Relaxed structures: HfZrTi2N4

In HfZrTi2N4, one Hf atom in 4 was replaced by Na or Pb. All runs used one cell of 32 atoms, in which the atoms and the lattice relaxed.

Na substituting for Hf in HfZrTi2N4 (P2/m), 1 in 4, relaxed in PBE (VASP):
{"group": "C2/m", "cell": {"a": 12.476, "b": 6.256, "c": 8.825, "beta": 90.19}, "sites": [["Hf", "2d", 0, 0.5, 0.5], ["Hf", "4i", 0.2491, 0, 0.9988], ["N", "4i", 0.0057, 0.5, 0.7521], ["N", "4i", 0.0058, 0, 0.7598], ["N", "4i", 0.2453, 0.5, 0.7475], ["N", "4i", 0.2456, 0, 0.747], ["N", "8j", 0.1225, 0.2506, 0.9956], ["N", "8j", 0.1313, 0.26, 0.5057], ["Na", "2c", 0, 0, 0.5], ["Ti", "2a", 0, 0, 0], ["Ti", "2b", 0, 0.5, 0], ["Ti", "4i", 0.2439, 0, 0.503], ["Ti", "8j", 0.1255, 0.2469, 0.7458], ["Zr", "8j", 0.1237, 0.2475, 0.2544]]}

Pb substituting for Hf in HfZrTi2N4 (P2/m), 1 in 4, relaxed in PBE (VASP):
{"group": "C2/m", "cell": {"a": 12.577, "b": 6.353, "c": 8.915, "beta": 90.14}, "sites": [["Hf", "2d", 0, 0.5, 0.5], ["Hf", "4i", 0.2487, 0, 0.9972], ["N", "4i", 0.0046, 0.5, 0.7521], ["N", "4i", 0.0054, 0, 0.773], ["N", "4i", 0.2437, 0, 0.7473], ["N", "4i", 0.2466, 0.5, 0.7501], ["N", "8j", 0.1232, 0.2513, 0.9958], ["N", "8j", 0.1359, 0.2749, 0.5061], ["Pb", "2c", 0, 0, 0.5], ["Ti", "2a", 0, 0, 0], ["Ti", "2b", 0, 0.5, 0], ["Ti", "4i", 0.2459, 0, 0.5027], ["Ti", "8j", 0.1283, 0.2593, 0.7528], ["Zr", "8j", 0.1262, 0.2509, 0.2494]]}
